Relaxed structures: Ni3Al

A uniaxial stress strained Ni3Al along [111]. Positive strain is tensile. The atoms and the rest of the lattice relaxed, so that the only stress is the imposed one.

Ni3Al (Pm-3m), spin-polarized, relaxed in PBEsol (our DFT code):
{"group": "Pm-3m", "cell": {"a": 3.519}, "sites": [["Al", "1a", 0, 0, 0], ["Ni", "3c", 0, 0.5, 0.5]]}

Ni3Al (Pm-3m), spin-polarized, relaxed in LDA (VASP):
{"group": "Pm-3m", "cell": {"a": 3.484}, "sites": [["Al", "1a", 0, 0, 0], ["Ni", "3c", 0, 0.5, 0.5]]}

Ni3Al (Pm-3m), spin-polarized, relaxed in vdW-DF2 (VASP):
{"group": "Pm-3m", "cell": {"a": 3.64}, "sites": [["Al", "1a", 0, 0, 0], ["Ni", "3c", 0, 0.5, 0.5]]}

Ni3Al (Pm-3m), -1.6% uniaxial strain along [111], spin-polarized, relaxed in PBEsol (our DFT code):
{"group": "R-3m", "cell": {"a": 4.995, "c": 5.998}, "sites": [["Al", "3a", 0, 0, 0], ["Ni", "9e", 0, 0.5, 0]]}

Ni3Al (Pm-3m), -1.6% uniaxial strain along [111], spin-polarized, relaxed in vdW-DF2 (VASP):
{"group": "R-3m", "cell": {"a": 5.168, "c": 6.204}, "sites": [["Al", "3a", 0, 0, 0], ["Ni", "9e", 0, 0.5, 0]]}

Ni3Al (Pm-3m), -0.8% uniaxial strain along [111], spin-polarized, relaxed in PBEsol (our DFT code):
{"group": "R-3m", "cell": {"a": 4.985, "c": 6.046}, "sites": [["Al", "3a", 0, 0, 0], ["Ni", "9e", 0, 0.5, 0]]}

Ni3Al (Pm-3m), -0.8% uniaxial strain along [111], spin-polarized, relaxed in vdW-DF2 (VASP):
{"group": "R-3m", "cell": {"a": 5.158, "c": 6.254}, "sites": [["Al", "3a", 0, 0, 0], ["Ni", "9e", 0, 0.5, 0]]}

Ni3Al (Pm-3m), +0.8% uniaxial strain along [111], spin-polarized, relaxed in PBEsol (our DFT code):
{"group": "R-3m", "cell": {"a": 4.969, "c": 6.144}, "sites": [["Al", "3a", 0, 0, 0], ["Ni", "9e", 0, 0.5, 0]]}

Ni3Al (Pm-3m), +0.8% uniaxial strain along [111], spin-polarized, relaxed in vdW-DF2 (VASP):
{"group": "R-3m", "cell": {"a": 5.139, "c": 6.355}, "sites": [["Al", "3a", 0, 0, 0], ["Ni", "9e", 0, 0.5, 0]]}

Ni3Al (Pm-3m), +1.6% uniaxial strain along [111], spin-polarized, relaxed in PBEsol (our DFT code):
{"group": "R-3m", "cell": {"a": 4.961, "c": 6.193}, "sites": [["Al", "3a", 0, 0, 0], ["Ni", "9e", 0, 0.5, 0]]}

Ni3Al (Pm-3m), +1.6% uniaxial strain along [111], spin-polarized, relaxed in LDA (VASP):
{"group": "R-3m", "cell": {"a": 4.911, "c": 6.131}, "sites": [["Al", "3a", 0, 0, 0], ["Ni", "9e", 0, 0.5, 0]]}

Ni3Al (Pm-3m), +1.6% uniaxial strain along [111], spin-polarized, relaxed in vdW-DF2 (VASP):
{"group": "R-3m", "cell": {"a": 5.13, "c": 6.406}, "sites": [["Al", "3a", 0, 0, 0], ["Ni", "9e", 0, 0.5, 0]]}

Ni3Al (Pm-3m), +1.6% uniaxial strain along [111], other dimensions held, spin-polarized, relaxed in PBEsol (our DFT code):
{"group": "R-3m", "cell": {"a": 4.977, "c": 6.193}, "sites": [["Al", "3a", 0, 0, 0], ["Ni", "9e", 0, 0.5, 0]]}

Ni3Al (Pm-3m), +1.6% uniaxial strain along [111], other dimensions held, spin-polarized, relaxed in vdW-DF2 (VASP):
{"group": "R-3m", "cell": {"a": 5.148, "c": 6.406}, "sites": [["Al", "3a", 0, 0, 0], ["Ni", "9e", 0, 0.5, 0]]}
